Monoclinic NaMnSn3O8 from first principles

The starting structure is that of KFeSn3O8 (Cm), with Fe replaced by Mn, and K replaced by Na.

Method
VASP relaxed the atoms and the lattice in PBE+U, with PBE PAW potentials (O, Na_pv, Mn_pv, Sn_d), a 520 eV cutoff, Gaussian smearing of 0.05 eV, U = 3.9 eV on Mn d and 7×7×7 k-points along the computed cell's own vectors. r2SCAN was run once at that geometry, with no U, from the same starting spins. The spins are collinear and spin–orbit coupling is left out, so no moment has an orbital part. An atom's moment is the part within a sphere round it, so the atoms' moments needn't add up to the cell's. In a test, such moments on V to Ni lay typically 0.2 to 0.4 μB from measured ordered moments. In a test, a search of spin orders like the one below ended with antiparallel spins for three in four known antiferromagnets, and with parallel ones for seven in eight ferromagnets.

Computing times, on virtual CPUs of a shared Intel Xeon server
Method | k-points | Work | Runs | Total CPU time
PBE+U (VASP) | 7×7×7 | 1 cell of 13 atoms, relaxed | 8 | 8.9 h
r2SCAN (VASP) | 7×7×7 | 1 cell of 13 atoms, fixed geometry | 1 | 2 h
A total includes any relaxation, mostly from another method's geometry, and further runs for band edges, spin states, other properties or references, whose cells and meshes can differ.

A machine-learned potential finds that the relaxed structure, once disturbed, distorts and gains about 11 meV per atom or more. The atoms moved far, or the cell changed much in shape, as it relaxed. So its bonds may not be those of the starting structure. The PBE+U formation energy is against the pure elements, each relaxed by the same method but with no U on Mn. It includes the fitted corrections of Wang et al. (2021) that the Materials Project uses: −0.687 eV for each O and −1.668 eV for each Mn. In a test on known compounds, such values lay typically 0.05 eV per atom from measured enthalpies, and over 0.18 in one case of ten. It doesn't show whether the crystal is stable against other compounds.

Results
Property | Method and value
Net spin moment of the 13-atom cell | PBE+U gives 4.00 μB, r2SCAN gives 4.00 μB
Formation energy | PBE+U gives −2.027 eV/atom
Volume | PBE+U gives 13.75 Å³ per atom

In PBE+U the state given has parallel spins, and a gap at the computed k-points. Its spins started with sizes of 5 μB on Mn. The crystal was first relaxed from a start with parallel spins, and two other patterns of signs were then tried at that geometry. The first state is the one given. The nearest other had antiparallel spins that cancel, and lay within 1 meV per atom of Mn of it, above or below. So small a difference leaves the true order open. The relaxation kept the symmetry of the atoms and their starting spins. Any distortions of under 0.02 Å were then averaged out.

Structure
The crystal is monoclinic, Cm (No. 8), with a = 14.685 Å, b = 3.236 Å, c = 10.192 Å, β = 132.4°. These and the sites are of the conventional cell, and the computed one has 13 atoms.

Element | Site | Position | Spin moment in PBE+U (μB) | Spin moment in r2SCAN (μB)
O | 2a | 0.2120, 0, 0.0525 | −0.05 | −0.03
O | 2a | 0.8050, 0, 0.9441 | 0.01 | 0.03
O | 2a | 0.8504, 0, 0.6627 | 0.00 | 0.01
O | 2a | 0.1715, 0, 0.3750 | −0.01 | 0.00
O | 2a | 0.1596, 0, 0.6258 | −0.03 | −0.01
O | 2a | 0.8497, 0, 0.3893 | 0.00 | 0.00
O | 2a | 0.4644, 0, 0.2882 | 0.00 | 0.01
O | 2a | 0.5507, 0, 0.7271 | 0.03 | 0.05
Na | 2a | 0.4113, 0, 0.9116 | 0.00 | 0.00
Mn | 2a | 0.1668, 0, 0.8226 | 3.88 | 3.76
Sn | 2a | 0.8382, 0, 0.1750 | 0.01 | 0.01
Sn | 2a | 0.6530, 0, 0.4904 | 0.01 | 0.01
Sn | 2a | 0.3674, 0, 0.5358 | 0.01 | 0.02